Crystal record: In3BiAlP3 (R3m)

In3BiAlP3 was built from In3BiAlSb3 (R3m; itself made from InSb by substitution) by replacing Sb by P.

Method
VASP relaxed the cell in PBE, with PBE PAW potentials (Al, P, In_d, Bi_d), a 520 eV cutoff, Gaussian smearing of 0.1 eV. A copy was also relaxed with the machine-learned potential PET-OMat-S.

Computing times, on virtual CPUs of a shared server
Method | k-points | One run
PBE (VASP) | 9×9×9 | 1.7 min on 6 CPUs
r2SCAN+D3(BJ) (VASP) | 9×9×9 | 6.7 min on 4 CPUs
PET-OMat-S | n/a | under 1 s on 1 CPU
One run is the wall time to compute the 8-atom cell from scratch, at fixed geometry with those k-points, plus any analysis of its bands, orbitals and charges, which differs between methods.

The density of states is a broadened average over interpolated bands, and can be 20% or more from the value at the Fermi level itself. The formation energy's elemental references include orthorhombic P.

Properties
Formation energy (eV/atom): PBE gives −0.157, PET-OMat-S gives −0.165
Volume per atom (Å³): PBE gives 27.84, PET-OMat-S gives 27.65
Bulk modulus (GPa): PET-OMat-S gives 50
Density of states at E_F (states/eV per atom): PBE gives 0.16

It has no band gap in PBE.

Stability
At 0 K, PET-OMat-S finds a vibration that is very soft or unstable.

Structure
The crystal is trigonal (R3m). Its primitive cell in extended XYZ format, in Å:
8
Lattice="-4.2387 0 0 2.1193 -3.6708 0 0 -2.4472 14.3163" pbc="T T T"
Al 0 -2.447 3.672
In -2.119 -3.671 0.447
In -2.119 -3.671 10.331
In -2.119 -1.224 6.914
P -2.119 -3.671 7.78
P -2.119 -1.224 4.312
P 0 -2.447 1.286
Bi 0 -2.447 11.787